Relaxed structures: BaMnPtO6

One point defect at a time was put into BaMnPtO6: O vacancy; O interstitial; H interstitial. The perfect cell has 27 atoms. Its lattice was held, and the atoms relaxed.

A neutral O vacancy in BaMnPtO6 (P312), 27-atom cell, spin-polarized, relaxed in r2SCAN:
26
Lattice="2.5599 4.4338 -5.7121 2.5599 -4.4338 -5.7121 -5.1197 0 -5.7121" pbc="T T T"
O -0.981 -1.741 -13.178
O 1.882 -0.115 -13.24
Ba 0.096 -0.028 -11.393
O -2.04 -0.043 -9.786
O 1.098 1.992 -9.825
O -1.501 2.726 -9.71
O -1.639 -2.747 -9.618
O 3.188 -0.111 -9.564
O 0.958 -1.488 -9.439
Mn -2.514 -1.403 -8.739
Pt 2.488 1.416 -8.568
Pt -2.563 1.477 -8.625
Mn 0.011 2.994 -8.605
Pt -0.013 -2.935 -8.495
Mn 2.576 -1.506 -8.492
O -0.869 1.624 -7.652
O -3.179 -0.091 -7.591
O -1.232 -1.751 -7.466
O 1.5 2.724 -7.505
O 1.551 -2.631 -7.369
O 2.193 0.013 -7.336
Ba 2.521 -4.395 -5.702
Ba -0.004 -0.113 -5.718
O 1.053 -1.812 -3.916
O -1.934 0.048 -3.876
O 0.851 1.699 -3.873

A neutral O vacancy in BaMnPtO6 (P312), 27-atom cell, spin-polarized, relaxed in PBEsol:
26
Lattice="2.5605 4.4348 -5.5753 2.5605 -4.4348 -5.5753 -5.1209 0 -5.5753" pbc="T T T"
O -0.977 -1.707 -12.872
O 1.945 -0.111 -12.895
Ba 5.051 0.017 -11.153
Ba 0.112 0.012 -11.127
O 1.126 2.072 -9.617
O -1.98 -0.063 -9.538
O -1.439 2.754 -9.485
O -1.672 -2.761 -9.386
O 3.126 -0.158 -9.371
O 0.943 -1.497 -9.219
Mn -2.566 -1.374 -8.543
Pt 2.465 1.365 -8.356
Pt -2.532 1.491 -8.43
Mn 0.049 3.013 -8.399
Pt -0.057 -2.91 -8.282
Mn 2.587 -1.559 -8.292
O -0.828 1.644 -7.478
O -3.241 -0.093 -7.433
O -1.319 -1.744 -7.276
O 1.465 2.684 -7.289
O 1.557 -2.584 -7.179
O 2.233 -0.022 -7.116
Ba -0.019 -0.124 -5.585
O 1.086 -1.857 -3.832
O -1.9 0.054 -3.753
O 0.844 1.694 -3.794

A neutral O vacancy in BaMnPtO6 (P312), 27-atom cell, spin-polarized, relaxed in r2SCAN+rVV10:
26
Lattice="2.553 4.422 -5.6647 2.553 -4.422 -5.6647 -5.1061 0 -5.6647" pbc="T T T"
O -0.97 -1.739 -13.06
O 1.877 -0.124 -13.128
Ba 0.077 0.011 -11.309
O 1.111 1.996 -9.76
O -2.045 -0.055 -9.719
O -1.489 2.707 -9.655
O -1.634 -2.746 -9.542
O 3.185 -0.115 -9.487
O 0.942 -1.462 -9.344
Mn -2.519 -1.406 -8.664
Pt -2.556 1.469 -8.561
Pt 2.489 1.413 -8.494
Mn 0.017 2.982 -8.544
Pt -0.018 -2.924 -8.416
Mn 2.571 -1.499 -8.41
O -0.855 1.603 -7.603
O -3.178 -0.093 -7.522
O -1.252 -1.766 -7.379
O 1.496 2.717 -7.435
O 1.538 -2.606 -7.282
O 2.222 0.024 -7.244
Ba 2.516 -4.385 -5.66
Ba 0.003 -0.113 -5.682
O 1.05 -1.812 -3.902
O -1.922 0.057 -3.85
O 0.831 1.688 -3.84

A neutral O interstitial in BaMnPtO6 (P312), 27-atom cell, spin-polarized, relaxed in r2SCAN:
28
Lattice="2.5599 4.4338 -5.7121 2.5599 -4.4338 -5.7121 -5.1197 0 -5.7121" pbc="T T T"
O -0.998 -1.731 -13.342
O 2.066 -0.076 -13.169
O -0.951 1.776 -13.107
Ba 0.043 -0.022 -11.447
O 3.162 0.021 -9.583
O 1.023 1.787 -9.615
O -1.422 2.729 -9.612
O -1.599 -2.756 -9.524
O 0.908 -1.495 -9.418
O -1.585 -0.159 -9.357
Pt 0.046 -2.967 -8.486
Mn 2.526 -1.336 -8.485
Pt -2.358 1.414 -8.509
Pt 2.615 1.558 -8.517
Mn 0.073 2.982 -8.536
Mn -2.483 -1.522 -8.441
O 1.694 -2.681 -7.47
O 1.596 2.826 -7.478
O -2.984 -0.071 -7.361
O 2.051 0.031 -7.392
O -0.839 1.821 -7.38
O -1.079 -1.944 -7.302
Ba -0.159 -0.219 -5.829
Ba -5.026 0.018 -5.68
O 0.475 2.003 -4.345
O 1.448 1.105 -4.21
O -1.926 0 -3.9
O 1.123 -1.614 -3.841

A neutral O interstitial in BaMnPtO6 (P312), 27-atom cell, spin-polarized, relaxed in PBEsol:
28
Lattice="2.5605 4.4348 -5.5753 2.5605 -4.4348 -5.5753 -5.1209 0 -5.5753" pbc="T T T"
O -1.019 -1.715 -13.029
O 2.074 -0.081 -12.848
O -0.953 1.793 -12.762
Ba 0.058 -0.004 -11.16
O 3.143 0.034 -9.378
O 0.99 1.819 -9.391
O -1.42 2.692 -9.393
O -1.615 -2.74 -9.289
O 0.978 -1.531 -9.24
O -1.561 -0.198 -9.094
Pt 0.073 -2.954 -8.284
Mn 2.572 -1.32 -8.311
Pt -2.375 1.379 -8.288
Pt 2.589 1.581 -8.308
Mn 0.03 2.997 -8.337
Mn -2.483 -1.564 -8.223
O 1.755 -2.702 -7.331
O 1.55 2.846 -7.295
O 2.019 0.02 -7.238
O -0.86 1.866 -7.171
O -1.078 -1.971 -7.082
O -2.965 -0.098 -7.147
Ba -0.185 -0.174 -5.688
Ba -5.04 -0.002 -5.533
O 0.568 2.07 -4.295
O 1.44 1.058 -4.101
O -1.987 -0.018 -3.844
O 1.14 -1.605 -3.739

A neutral O interstitial in BaMnPtO6 (P312), 27-atom cell, spin-polarized, relaxed in r2SCAN+rVV10:
28
Lattice="2.553 4.422 -5.6647 2.553 -4.422 -5.6647 -5.1061 0 -5.6647" pbc="T T T"
O -0.994 -1.722 -13.227
O 2.064 -0.079 -13.051
O -0.957 1.779 -12.984
Ba 0.04 -0.023 -11.358
O 1.019 1.782 -9.55
O -1.599 -2.749 -9.451
O 3.155 0.021 -9.515
O -1.418 2.718 -9.545
O 0.902 -1.485 -9.341
O -1.568 -0.162 -9.273
Mn 0.073 2.974 -8.469
Pt 0.045 -2.959 -8.414
Mn -2.478 -1.519 -8.367
Mn 2.521 -1.333 -8.416
Pt -2.35 1.411 -8.437
Pt 2.607 1.555 -8.449
O 1.692 -2.674 -7.4
O 1.589 2.821 -7.411
O -2.972 -0.068 -7.286
O 2.048 0.033 -7.321
O -0.836 1.823 -7.306
O -1.088 -1.958 -7.222
Ba -0.157 -0.222 -5.788
Ba -5.015 0.014 -5.632
O 0.474 1.997 -4.32
O 1.448 1.1 -4.185
O -1.919 0.003 -3.879
O 1.122 -1.603 -3.819

A neutral H interstitial in BaMnPtO6 (P312), 27-atom cell, spin-polarized, relaxed in r2SCAN:
28
Lattice="2.5599 4.4338 -5.7121 2.5599 -4.4338 -5.7121 -5.1197 0 -5.7121" pbc="T T T"
O -0.85 1.677 -13.266
O -0.954 -1.646 -13.235
O 2.062 -0.046 -13.138
Ba 0.045 -0.01 -11.39
Ba 5.024 -0.003 -11.249
O -1.521 -2.699 -9.635
O 1.069 -1.689 -9.577
O 3.097 -0.07 -9.636
O -1.941 -0.045 -9.625
O 0.986 1.747 -9.584
O -1.441 2.798 -9.579
Mn -2.483 -1.54 -8.627
Pt -2.481 1.515 -8.577
Pt 2.607 1.462 -8.551
Pt 0.069 -2.953 -8.506
Mn 2.612 -1.488 -8.537
Mn 0.076 2.965 -8.501
O -3.43 -0.04 -7.619
O -1.019 -1.656 -7.487
O 2.052 -0.049 -7.456
O -0.866 1.723 -7.469
O 1.641 2.771 -7.471
O 1.681 -2.701 -7.439
Ba 0.085 0.006 -5.703
O 1.084 -1.728 -3.957
O 0.949 1.707 -3.899
O -1.891 -0.039 -3.849
H 0.851 -0.038 -2.409

A neutral H interstitial in BaMnPtO6 (P312), 27-atom cell, spin-polarized, relaxed in PBEsol:
28
Lattice="2.5605 4.4348 -5.5753 2.5605 -4.4348 -5.5753 -5.1209 0 -5.5753" pbc="T T T"
O -0.973 -1.631 -12.922
O -0.831 1.713 -12.932
O 2.07 -0.07 -12.813
Ba 0.057 0.005 -11.113
Ba 5.015 -0.02 -10.976
O -1.528 -2.704 -9.424
O 1.096 -1.691 -9.365
O -1.936 -0.071 -9.394
O 3.077 -0.078 -9.423
O -1.415 2.766 -9.371
O 0.974 1.76 -9.349
Mn -2.456 -1.55 -8.426
Pt -2.498 1.511 -8.372
Pt 0.076 -2.964 -8.308
Mn 2.602 -1.474 -8.329
Pt 2.613 1.473 -8.338
Mn 0.072 2.957 -8.289
O -3.433 -0.029 -7.419
O 1.694 -2.675 -7.251
O -1.028 -1.66 -7.292
O 2.068 -0.069 -7.263
O -0.885 1.762 -7.265
O 1.61 2.768 -7.265
Ba 0.078 0.008 -5.579
O 1.081 -1.677 -3.848
O -1.906 -0.073 -3.769
O 0.955 1.736 -3.827
H 0.868 -0.093 -2.399

A neutral H interstitial in BaMnPtO6 (P312), 27-atom cell, spin-polarized, relaxed in r2SCAN+rVV10:
28
Lattice="2.553 4.422 -5.6647 2.553 -4.422 -5.6647 -5.1061 0 -5.6647" pbc="T T T"
O -0.844 1.67 -13.152
O -0.95 -1.639 -13.117
O 2.059 -0.046 -13.017
Ba 0.048 -0.009 -11.294
Ba 5.011 -0.002 -11.154
O -1.513 -2.689 -9.567
O 3.079 -0.073 -9.568
O -1.936 -0.045 -9.557
O 1.067 -1.685 -9.504
O 0.983 1.745 -9.513
O -1.434 2.79 -9.507
Mn -2.477 -1.535 -8.559
Mn 2.605 -1.484 -8.463
Pt -2.474 1.51 -8.507
Pt 2.6 1.456 -8.481
Pt 0.068 -2.944 -8.433
Mn 0.078 2.958 -8.428
O -3.426 -0.043 -7.555
O 1.677 -2.691 -7.365
O -1.019 -1.649 -7.415
O 2.05 -0.049 -7.382
O -0.865 1.72 -7.397
O 1.639 2.765 -7.399
Ba 0.082 0.004 -5.655
O 1.083 -1.728 -3.937
O 0.948 1.704 -3.874
O -1.884 -0.039 -3.823
H 0.841 -0.04 -2.394
